HfZr2S5Te (P1)

HfZr2S5Te was built from Hf3S5Te (R3; itself made from HfS2 by substitution) by replacing 66.7% of the Hf by Zr in an ordered pattern.

How was it computed?
VASP relaxed the cell in HSE06+D3, with PBE PAW potentials (S, Zr_sv, Te_GW, Hf_pv), a 450 eV cutoff, Gaussian smearing of 0.02 eV, 25% exact exchange screened at 0.2 1/Å, and energies, forces and stresses corrected to twice the k-points along each axis by r2SCAN's change. A copy was also relaxed with r2SCAN+D3(BJ) (VASP).

Computing times, on virtual CPUs of a shared Intel Xeon server
Method | k-points | One run
HSE06+D3 (VASP) | 3×3×3 | 15 min on 16 CPUs
r2SCAN+D3(BJ) (VASP) | 5×5×5 | 4.9 min on 4 CPUs
r2SCAN+rVV10 (VASP) | 5×5×5 | 6.9 min on 4 CPUs
v2-sregTM (VASP) | 5×5×5 | 5.9 min on 2 CPUs
CAM-B3LYP (VASP) | 3×3×3 | 8.6 min on 16 CPUs
One run is the wall time to compute the 9-atom cell from scratch, at fixed geometry with those k-points, plus any analysis of its bands, orbitals and charges, which differs between methods. Semilocal runs correct the energies, forces and stresses of HSE06+D3 (VASP) for a coarse k-mesh, and a single run's time leaves them out.

Spin-orbit coupling is left out of the properties listed below, though the crystal holds Te. The formation energy's elemental references include the S8 molecule. HSE06+D3 (VASP): In tests on layered crystals, this functional mostly had a layer's own lattice within 1%, but put the layers 2 to 3% too far apart. The HSE06+D3 k-mesh is coarse, which can put its gap about 0.05 eV off.

Where are the atoms?
The crystal is triclinic, P1 (No. 1), with a = 6.400 Å, b = 6.400 Å, c = 7.326 Å, α = 64.2°, β = 64.1°, γ = 60.1°. Its sites are S (0.739, 0.736, 0.784), (0.597, 0.927, 0.230), (0.919, 0.250, 0.230), (0.408, 0.405, 0.784), (0.253, 0.593, 0.231); Te (0.096, 0.097, 0.711); Zr (0.996, 0.656, 0.011), (0.337, 0.997, 0.011); Hf (0.655, 0.339, 0.009).

What is known of its stability?
At 0 K, the machine-learned potential PET-OMat-S+D3(BJ) finds no imaginary vibration in a supercell of 72 atoms.

What does the calculation predict?
Band gap (eV): HSE06+D3 gives 1.38, r2SCAN+D3(BJ) gives 0.95
Formation energy (eV/atom): r2SCAN+D3(BJ) gives −1.724
Volume per atom (Å³): HSE06+D3 gives 24.96, r2SCAN+D3(BJ) gives 24.49

In HSE06+D3 the gap is indirect; the valence edge is mainly S p and Te p. CAM-B3LYP typically makes a semiconductor's gap 2.5 eV too wide. The hybrid CAM-B3LYP in the program VASP disagrees on the band gap, giving 3.99 eV. Rev-vdW-DF2 in the program VASP disagrees on the band gap, giving 0.53 eV.